Relaxed structures: CuInS2

In CuInS2, one Cu atom in 8 was replaced by Co, Ni or Zn. All runs used one cell of 32 atoms, in which the atoms and the lattice relaxed.

Co substituting for Cu in CuInS2 (P-4m2), 1 in 8, spin-polarized, relaxed in PBEsol:
{"group": "I-42m", "cell": {"a": 10.997, "c": 10.974}, "sites": [["Co", "2a", 0, 0, 0], ["Cu", "2b", 0, 0, 0.5], ["Cu", "4c", 0, 0.5, 0], ["Cu", "8i", 0.2465, 0.2465, 0.9986], ["In", "16j", 0.0009, 0.25, 0.748], ["S", "8i", 0.1204, 0.1204, 0.892], ["S", "8i", 0.1266, 0.1266, 0.3928], ["S", "16j", 0.1237, 0.3734, 0.1086]]}

Ni substituting for Cu in CuInS2 (P-4m2), 1 in 8, spin-polarized, relaxed in PBEsol:
{"group": "I-42m", "cell": {"a": 11.003, "c": 10.933}, "sites": [["Cu", "2b", 0, 0, 0.5], ["Cu", "4c", 0, 0.5, 0], ["Cu", "8i", 0.2474, 0.2474, 0.9982], ["In", "16j", 0.0011, 0.2496, 0.7497], ["Ni", "2a", 0, 0, 0], ["S", "8i", 0.1209, 0.1209, 0.8933], ["S", "8i", 0.126, 0.126, 0.3916], ["S", "16j", 0.1245, 0.374, 0.1086]]}

Zn substituting for Cu in CuInS2 (P-4m2), 1 in 8, relaxed in PBEsol:
{"group": "I-42m", "cell": {"a": 11.128, "c": 10.917}, "sites": [["Cu", "2b", 0, 0, 0.5], ["Cu", "4c", 0, 0.5, 0], ["Cu", "8i", 0.2498, 0.2498, 0.5023], ["In", "16j", 0.0031, 0.2522, 0.253], ["S", "8i", 0.1253, 0.1253, 0.3934], ["S", "8i", 0.1272, 0.1272, 0.8877], ["S", "16j", 0.1247, 0.3751, 0.1082], ["Zn", "2a", 0, 0, 0]]}
